Relaxed structures: CsCdN3O6

The amount of S in CsCdN3O6 was varied, by putting it in place of one N atom in cells of 44 and 22 atoms. In each cell the atoms and the lattice relaxed.

S substituting for N in CsCdN3O6 (R3), 8.33% S, spin-polarized, relaxed in HSE06:
44
Lattice="0.0011 0.1044 -9.5255 -0.0035 9.2088 3.0763 7.797 4.6542 -3.2256" pbc="T T T"
O 6.992 6.374 -10.041
N 7.692 7.387 -9.874
N 2.327 3.407 -9.802
Cs 0.009 0.12 -9.52
O 5.794 9.729 -8.96
O 1.895 2.739 -8.866
O 5.224 3.991 -8.883
O 5.706 7.008 -7.008
O 6.816 12.47 -6.955
O 2.89 5.485 -6.87
O 3.15 8.662 -6.782
N 5.589 12.526 -6.76
N 1.661 5.557 -6.698
N 6.176 5.9 -6.731
N 3.843 9.693 -6.683
Cs 3.879 2.375 -6.369
O 1.284 6.235 -5.752
O 4.649 9.723 -5.764
O 0.681 2.702 -5.712
O 5.689 5.342 -5.746
Cd 0.01 0.155 -5.2
Cd 3.878 6.979 -5.22
O 6.768 7.67 -3.705
O 1.808 9.15 -3.709
O 3.126 3.915 -3.578
O 7.04 10.671 -3.606
N 3.798 4.961 -3.462
N 5.542 7.802 -3.544
N 2.3 8.017 -3.543
S 7.49 12.077 -3.306
Cs 0.016 4.699 -3.199
O 1.87 7.371 -2.6
O 5.187 8.458 -2.575
O 1.298 1.63 -2.53
O 4.61 4.978 -2.547
Cd 7.79 9.086 -2.033
O 2.9 10.052 -0.552
O 5.711 11.385 -0.566
O 1.802 4.414 -0.439
N 1.671 10.173 -0.407
N 6.216 10.262 -0.392
Cs 3.847 6.938 -0.095
O 0.932 7.432 0.734
Cd 3.922 11.493 1.115

S substituting for N in CsCdN3O6 (R3), 8.33% S, spin-polarized, relaxed in PBEsol:
44
Lattice="-0.0094 0.0643 -9.3816 -0.006 9.0758 3.067 7.6891 4.5627 -3.1498" pbc="T T T"
O 6.849 6.218 -9.874
N 7.554 7.24 -9.683
N 2.307 3.327 -9.639
Cs 0 0.081 -9.37
O 5.726 9.535 -8.77
O 1.868 2.647 -8.697
O 5.148 3.878 -8.705
O 5.612 6.893 -6.877
O 2.873 5.334 -6.766
O 6.734 12.201 -6.824
O 3.046 8.491 -6.692
N 1.635 5.421 -6.576
N 6.113 5.786 -6.588
N 3.756 9.521 -6.553
N 5.499 12.264 -6.605
Cs 3.815 2.303 -6.261
O 0.659 2.631 -5.584
O 5.638 5.216 -5.587
O 1.271 6.117 -5.618
O 4.559 9.519 -5.612
Cd -0.003 0.117 -5.088
Cd 3.806 6.851 -5.083
O 3.038 3.85 -3.56
O 6.701 7.512 -3.635
O 1.785 9.025 -3.634
O 6.888 10.482 -3.586
N 3.718 4.898 -3.399
N 5.465 7.646 -3.449
N 2.278 7.882 -3.444
S 7.329 11.887 -3.189
Cs 0.002 4.609 -3.132
O 1.302 1.598 -2.453
O 4.53 4.885 -2.465
O 1.831 7.238 -2.487
O 5.123 8.323 -2.472
Cd 7.682 8.952 -1.947
O 2.893 9.859 -0.523
O 5.645 11.249 -0.539
O 1.782 4.385 -0.426
N 6.161 10.117 -0.355
N 1.655 9.986 -0.35
Cs 3.79 6.821 -0.055
O 0.905 7.288 0.769
Cd 3.863 11.326 1.16

S substituting for N in CsCdN3O6 (R3), 8.33% S, spin-polarized, relaxed in r2SCAN:
44
Lattice="-0.0036 0.0725 -9.4165 -0.0143 9.0773 3.0705 7.7098 4.5622 -3.1703" pbc="T T T"
O 6.865 6.223 -9.935
N 2.311 3.356 -9.679
N 7.569 7.241 -9.728
Cs 0 0.085 -9.409
O 5.73 9.555 -8.806
O 1.861 2.692 -8.731
O 5.203 3.902 -8.742
O 5.627 6.901 -6.903
O 6.759 12.199 -6.856
O 2.888 5.332 -6.803
O 3.043 8.494 -6.745
N 1.654 5.422 -6.595
N 6.12 5.792 -6.609
N 3.751 9.522 -6.59
N 5.527 12.275 -6.634
Cs 3.827 2.322 -6.284
O 0.641 2.614 -5.6
O 5.628 5.234 -5.611
O 1.315 6.128 -5.636
O 4.542 9.501 -5.641
Cd 0.006 0.13 -5.126
Cd 3.816 6.868 -5.131
O 6.726 7.512 -3.668
O 1.781 9.049 -3.669
O 3.031 3.846 -3.58
O 6.869 10.479 -3.598
N 5.493 7.65 -3.472
N 2.282 7.912 -3.47
N 3.716 4.889 -3.414
Cs 0.001 4.613 -3.15
S 7.361 11.864 -3.23
O 1.339 1.588 -2.457
O 4.525 4.855 -2.477
O 1.835 7.28 -2.508
O 5.17 8.322 -2.485
Cd 7.701 8.957 -1.979
O 2.901 9.853 -0.542
O 5.64 11.257 -0.535
O 1.782 4.402 -0.445
N 1.666 9.981 -0.358
N 6.162 10.128 -0.355
Cs 3.811 6.821 -0.065
O 0.888 7.224 0.773
Cd 3.863 11.334 1.14

S substituting for N in CsCdN3O6 (R3), 16.7% S, spin-polarized, relaxed in HSE06:
22
Lattice="-3.8946 -2.4985 6.4106 0.0205 -4.6021 -6.2572 3.8856 -2.5152 6.3982" pbc="T T T"
Cd 0.023 -4.64 -1.959
N 1.662 -3.868 -0.25
N -1.581 -3.57 -0.22
S -0.309 -6.657 0.152
O 1.314 -3.241 0.74
O -2.074 -4.135 0.763
O 0.926 -6.587 0.97
O -1.006 -1.545 2.692
O -2.05 -7.363 2.875
O 3.167 -5.504 2.9
Cs 0.01 -4.733 3.319
O 1.846 -2.02 3.864
O 1.311 -7.968 4.012
O -3.132 -4.421 3.952
O 1.844 -4.973 5.916
O -1.01 -6.496 5.983
O -0.753 -3.484 6.165
Cs 3.822 -2.505 6.373
Cd -0.017 -5.089 7.702
N 1.654 -4.023 9.304
N -1.593 -3.893 9.325
N -0.061 -6.957 9.439

S substituting for N in CsCdN3O6 (R3), 16.7% S, spin-polarized, relaxed in PBEsol:
22
Lattice="-3.8195 -2.404 6.2747 0.0108 -4.5702 -6.1851 3.8568 -2.4351 6.2847" pbc="T T T"
Cd 0.017 -4.588 -1.926
N 1.666 -3.827 -0.261
N -1.526 -3.498 -0.228
S -0.338 -6.51 0.099
O 1.331 -3.167 0.731
O -1.996 -4.085 0.768
O 0.925 -6.487 0.91
O -0.961 -1.534 2.595
O -1.98 -7.167 2.745
O 3.093 -5.408 2.79
Cs 0.025 -4.637 3.228
O 1.845 -1.972 3.812
O 1.324 -7.811 3.908
O -3.09 -4.338 3.876
O -0.922 -6.371 5.819
O 1.826 -4.821 5.796
O -0.765 -3.368 5.939
Cs 3.792 -2.426 6.259
Cd 0.01 -4.924 7.552
N 1.663 -3.914 9.114
N -1.511 -3.741 9.13
N -0.052 -6.762 9.235

S substituting for N in CsCdN3O6 (R3), 16.7% S, spin-polarized, relaxed in r2SCAN:
22
Lattice="-3.8463 -2.4095 6.32 0.0226 -4.545 -6.209 3.8651 -2.4434 6.3176" pbc="T T T"
Cd 0.024 -4.547 -1.95
N 1.68 -3.821 -0.252
N -1.548 -3.477 -0.212
Cs 3.846 -6.975 0.083
S -0.303 -6.517 0.095
O -2.036 -4.054 0.781
O 1.362 -3.176 0.754
O 0.933 -6.55 0.934
O -0.954 -1.555 2.629
O -2.004 -7.131 2.784
O 3.079 -5.391 2.79
Cs 0.01 -4.638 3.25
O 1.856 -1.951 3.827
O 1.379 -7.777 3.949
O -3.136 -4.363 3.911
O 1.82 -4.809 5.837
O -0.939 -6.369 5.859
O -0.819 -3.377 6
Cd 0.001 -4.915 7.59
N 1.682 -3.928 9.187
N -1.532 -3.725 9.19
N -0.081 -6.764 9.296
